Relaxed structures: SnGe2SiO8

In SnGe2SiO8, every Ge atom was replaced by Hf or Pb. Each began in the structure of SnGe2SiO8, and the atoms and the lattice relaxed within its symmetry.

SnGe2SiO8 (P2/m), relaxed in HSE06 (our DFT code):
{"group": "P2/m", "cell": {"a": 4.409, "b": 2.901, "c": 8.94, "beta": 90.2}, "sites": [["Ge", "2n", 0.4984, 0.5, 0.7317], ["O", "2m", 0.2914, 0, 0.6379], ["O", "2m", 0.3154, 0, 0.173], ["O", "2n", 0.1847, 0.5, 0.4115], ["O", "2n", 0.2144, 0.5, 0.8909], ["Si", "1c", 0, 0, 0.5], ["Sn", "1a", 0, 0, 0]]}

SnGe2SiO8 (P2/m), relaxed in vdW-DF3-opt2 (Quantum ESPRESSO):
{"group": "P2/m", "cell": {"a": 4.44, "b": 2.94, "c": 9.032, "beta": 90.21}, "sites": [["Ge", "2n", 0.499, 0.5, 0.7313], ["O", "2m", 0.2899, 0, 0.6379], ["O", "2m", 0.3126, 0, 0.1742], ["O", "2n", 0.1848, 0.5, 0.4123], ["O", "2n", 0.2173, 0.5, 0.892], ["Si", "1c", 0, 0, 0.5], ["Sn", "1a", 0, 0, 0]]}

SnHf2SiO8 (P2/m), unstable to distortion according to a learned potential, relaxed in PBEsol (our DFT code):
{"group": "P2/m", "cell": {"a": 4.651, "b": 3.095, "c": 9.39, "beta": 91.4}, "sites": [["Hf", "2n", 0.4944, 0.5, 0.7315], ["O", "2m", 0.2636, 0, 0.6329], ["O", "2m", 0.313, 0, 0.1641], ["O", "2n", 0.1822, 0.5, 0.4157], ["O", "2n", 0.1983, 0.5, 0.8991], ["Si", "1c", 0, 0, 0.5], ["Sn", "1a", 0, 0, 0]]}

SnHf2SiO8 (P2/m), unstable to distortion according to a learned potential, relaxed in r2SCAN (our DFT code):
{"group": "P2/m", "cell": {"a": 4.647, "b": 3.099, "c": 9.378, "beta": 91.5}, "sites": [["Hf", "2n", 0.4938, 0.5, 0.7318], ["O", "2m", 0.2629, 0, 0.6324], ["O", "2m", 0.3128, 0, 0.1633], ["O", "2n", 0.1821, 0.5, 0.4155], ["O", "2n", 0.1967, 0.5, 0.8992], ["Si", "1c", 0, 0, 0.5], ["Sn", "1a", 0, 0, 0]]}

SnHf2SiO8 (P2/m), unstable to distortion according to a learned potential, relaxed in vdW-DF3-opt2 (Quantum ESPRESSO):
{"group": "P2/m", "cell": {"a": 4.661, "b": 3.115, "c": 9.422, "beta": 91.47}, "sites": [["Hf", "2n", 0.4939, 0.5, 0.7316], ["O", "2m", 0.2636, 0, 0.6333], ["O", "2m", 0.3128, 0, 0.1647], ["O", "2n", 0.1834, 0.5, 0.4157], ["O", "2n", 0.1992, 0.5, 0.899], ["Si", "1c", 0, 0, 0.5], ["Sn", "1a", 0, 0, 0]]}

SnPb2SiO8 (P2/m), unstable to distortion according to a learned potential, relaxed in PBEsol (our DFT code):
{"group": "P2/m", "cell": {"a": 4.724, "b": 3.185, "c": 9.56, "beta": 91.16}, "sites": [["O", "2m", 0.2532, 0, 0.6317], ["O", "2m", 0.306, 0, 0.1586], ["O", "2n", 0.1747, 0.5, 0.4211], ["O", "2n", 0.1889, 0.5, 0.9024], ["Pb", "2n", 0.492, 0.5, 0.7321], ["Si", "1c", 0, 0, 0.5], ["Sn", "1a", 0, 0, 0]]}

SnPb2SiO8 (P2/m), unstable to distortion according to a learned potential, relaxed in r2SCAN (our DFT code):
{"group": "P2/m", "cell": {"a": 4.715, "b": 3.178, "c": 9.526, "beta": 91.23}, "sites": [["O", "2m", 0.2545, 0, 0.6308], ["O", "2m", 0.3067, 0, 0.158], ["O", "2n", 0.1748, 0.5, 0.4201], ["O", "2n", 0.1878, 0.5, 0.9018], ["Pb", "2n", 0.4916, 0.5, 0.7322], ["Si", "1c", 0, 0, 0.5], ["Sn", "1a", 0, 0, 0]]}

SnPb2SiO8 (P2/m), unstable to distortion according to a learned potential, relaxed in vdW-DF3-opt2 (Quantum ESPRESSO):
{"group": "P2/m", "cell": {"a": 4.744, "b": 3.211, "c": 9.592, "beta": 91.17}, "sites": [["O", "2m", 0.2532, 0, 0.6313], ["O", "2m", 0.3087, 0, 0.1575], ["O", "2n", 0.1746, 0.5, 0.4207], ["O", "2n", 0.1873, 0.5, 0.9016], ["Pb", "2n", 0.4919, 0.5, 0.7322], ["Si", "1c", 0, 0, 0.5], ["Sn", "1a", 0, 0, 0]]}

SnHf2SiO8 (P2/m), held on the lattice of SnGe2SiO8, relaxed in HSE06 (our DFT code):
{"group": "P2/m", "cell": {"a": 4.409, "b": 2.901, "c": 8.94, "beta": 90.2}, "sites": [["Hf", "2n", 0.4848, 0.5, 0.7286], ["O", "2m", 0.2033, 0, 0.6581], ["O", "2m", 0.2742, 0, 0.1792], ["O", "2n", 0.2201, 0.5, 0.4405], ["O", "2n", 0.2444, 0.5, 0.9179], ["Si", "1c", 0, 0, 0.5], ["Sn", "1a", 0, 0, 0]]}

SnHf2SiO8 (P2/m), held on the lattice of SnGe2SiO8, relaxed in PBEsol (our DFT code):
{"group": "P2/m", "cell": {"a": 4.423, "b": 2.921, "c": 8.987, "beta": 90.21}, "sites": [["Hf", "2n", 0.4838, 0.5, 0.7278], ["O", "2m", 0.2011, 0, 0.6595], ["O", "2m", 0.2757, 0, 0.1805], ["O", "2n", 0.2222, 0.5, 0.4415], ["O", "2n", 0.2466, 0.5, 0.9182], ["Si", "1c", 0, 0, 0.5], ["Sn", "1a", 0, 0, 0]]}

SnHf2SiO8 (P2/m), held on the lattice of SnGe2SiO8, relaxed in r2SCAN (our DFT code):
{"group": "P2/m", "cell": {"a": 4.412, "b": 2.909, "c": 8.953, "beta": 90.2}, "sites": [["Hf", "2n", 0.4846, 0.5, 0.7285], ["O", "2m", 0.203, 0, 0.6582], ["O", "2m", 0.2739, 0, 0.1796], ["O", "2n", 0.2205, 0.5, 0.4404], ["O", "2n", 0.2455, 0.5, 0.9181], ["Si", "1c", 0, 0, 0.5], ["Sn", "1a", 0, 0, 0]]}

SnHf2SiO8 (P2/m), held on the lattice of SnGe2SiO8, relaxed in vdW-DF3-opt2 (Quantum ESPRESSO):
{"group": "P2/m", "cell": {"a": 4.439, "b": 2.94, "c": 9.033, "beta": 90.21}, "sites": [["Hf", "2n", 0.4849, 0.5, 0.7285], ["O", "2m", 0.2056, 0, 0.6582], ["O", "2m", 0.2747, 0, 0.1806], ["O", "2n", 0.221, 0.5, 0.4401], ["O", "2n", 0.2466, 0.5, 0.918], ["Si", "1c", 0, 0, 0.5], ["Sn", "1a", 0, 0, 0]]}
